Hexagonal Ta2WCN2 from first principles

This crystal was built from Nb2WCN2 (P-6m2; itself made from NbN by substitution) by replacing Nb by Ta.

How was it computed?
VASP relaxed the cell in PBE, with PBE PAW potentials (C, N, Ta_pv, W_sv), a 520 eV cutoff, Gaussian smearing of 0.1 eV. A copy was also relaxed with the machine-learned potential PET-MAD-S 1.6.

Computing times, on virtual CPUs of a shared server
Method | k-points | One run
PBE (VASP) | 15×15×5 | 61 s on 1 CPU
r2SCAN (VASP) | 15×15×5 | 3.8 min on 1 CPU
PET-MAD-S 1.6 | n/a | under 1 s on 1 CPU
One run is the wall time to compute the 6-atom cell from scratch, at fixed geometry with those k-points, plus any analysis of its bands, orbitals and charges, which differs between methods.

The formation energy's elemental references include diamond-cubic C. The plasma energy is the unscreened one, from the bands' slopes on the Fermi surface, which was sampled on a fine grid of its own, and not on the k-mesh. It is not the plasmon's energy, which is shifted by transitions between bands. Among metals that have been measured, Drude fits to optical data mostly come within 10% of such values for simple and noble metals. They are up to about 40% lower for transition metals and their compounds, and lower still for strongly correlated ones. The mean over directions is a root mean square, and can be far from the value in any one direction: here the values in the basal plane and along c differ by a factor of up to 3.2. Spin-orbit coupling can matter with Ta and W: in tests on metals with 5d elements, it lowered the plasma energy by 5% typically and 17% at most. The product ρλ of resistivity and mean free path follows from the Fermi surface alone, which was sampled on a fine grid of its own, and not on the k-mesh. It assumes one mean free path λ for all electrons, and gives neither ρ nor λ by itself. The smaller it is, the less resistivity a thin film's or wire's surfaces add. As a guide to real films it is rough: among metals that have been measured, fits to resistivity against thickness match it for some, and are larger for most, at times tenfold. The mean over directions is a harmonic one, and can be far from the value in any one direction: here the values in the basal plane and along c differ more than tenfold. Spin-orbit coupling can matter with Ta and W: in tests on W and Pt, it raised ρλ by 10 to 25%.

What does the calculation predict?
Property | Method and value
Formation energy (eV/atom) | PBE gives −0.623, PET-MAD-S 1.6 gives −0.734
Volume per atom (Å³) | PBE gives 10.94, PET-MAD-S 1.6 gives 10.82
Drude plasma energy (mean over directions), in eV | PBE gives 2.12
Resistivity times mean free path, ρλ (mean over directions), in 10⁻¹⁶ Ω m² | PBE gives 28.4

It has no band gap in PBE, and the states at the Fermi level are mainly Ta d and W d.

What is known of its stability?
At 0 K, PET-MAD-S 1.6 finds no imaginary vibration in a supercell of 24 atoms.

Where are the atoms?
The crystal is hexagonal (P-6m2). Its primitive cell in extended XYZ format, in Å:
6
Lattice="2.9538 0 0 -1.4769 2.558 0 0 0 8.6847" pbc="T T T"
C 0 1.705 4.342
N 0 1.705 7.333
N 0 1.705 1.352
Ta 1.477 0.853 2.91
Ta 1.477 0.853 5.774
W 1.477 0.853 0